Tetragonal ScAgV2O6 from first principles

This crystal was modelled from ScAgTi2O6 (I-42m; itself made from CaTiO3 by substitution) by replacing Ti by V.

The geometry is from PBEsol (VASP, 520 eV cutoff) under symmetry constraints. Values from the machine-learned potential PET-OMat-S follow a separate relaxation.

Computing times, on virtual CPUs of a shared server
Method | k-points | One run
PBEsol (VASP) | 8×8×8 | 2.1 min on 4 CPUs
PET-OMat-S | n/a | under 1 s on 1 CPU
One run is the wall time to compute the 10-atom cell from scratch, at fixed geometry with those k-points, plus any analysis of its bands, orbitals and charges, which differs between methods.

A machine-learned potential finds that this structure, once disturbed, distorts and gains at least 60 meV per atom. PBEsol often misses the gap of magnetic compounds like this one. The density of states is a broadened average over interpolated bands, and can be 20% or more from the value at the Fermi level itself. Bulk ScAgV2O6 was computed with parallel spins. At its relaxed geometry under PBEsol, the lower of two antiparallel starts ends about 15 meV per magnetic atom higher, and no other order was tried.

The crystal is tetragonal (I-42m). Its primitive cell in POSCAR format:
ScAgV2O6
1.0
-2.5948 2.5948 3.7876
2.5948 -2.5948 3.7876
2.5948 2.5948 -3.7876
O Sc V Ag
6 1 2 1
Direct
0.5995 0.5995 0.6454
0.0459 0.4005 0
0.4005 0.0459 0
0.9541 0.9541 0.3546
0.5 0 0.5
0 0.5 0.5
0 0 0
0.25 0.75 0.5
0.75 0.25 0.5
0.5 0.5 0

Property | Method and value
Formation energy (eV/atom) | PBEsol gives −2.243
Spin moment per atom (μB) | PBEsol gives 0.19
Volume per atom (Å³) | PBEsol gives 10.20, PET-OMat-S gives 10.96
Density of states at E_F (states/eV per atom) | PBEsol gives 0.41

It has no band gap in PBEsol, and the states at the Fermi level are mainly V d.

At 0 K, PET-OMat-S finds it unstable, with imaginary vibration at the zone centre (down to 379i cm⁻¹).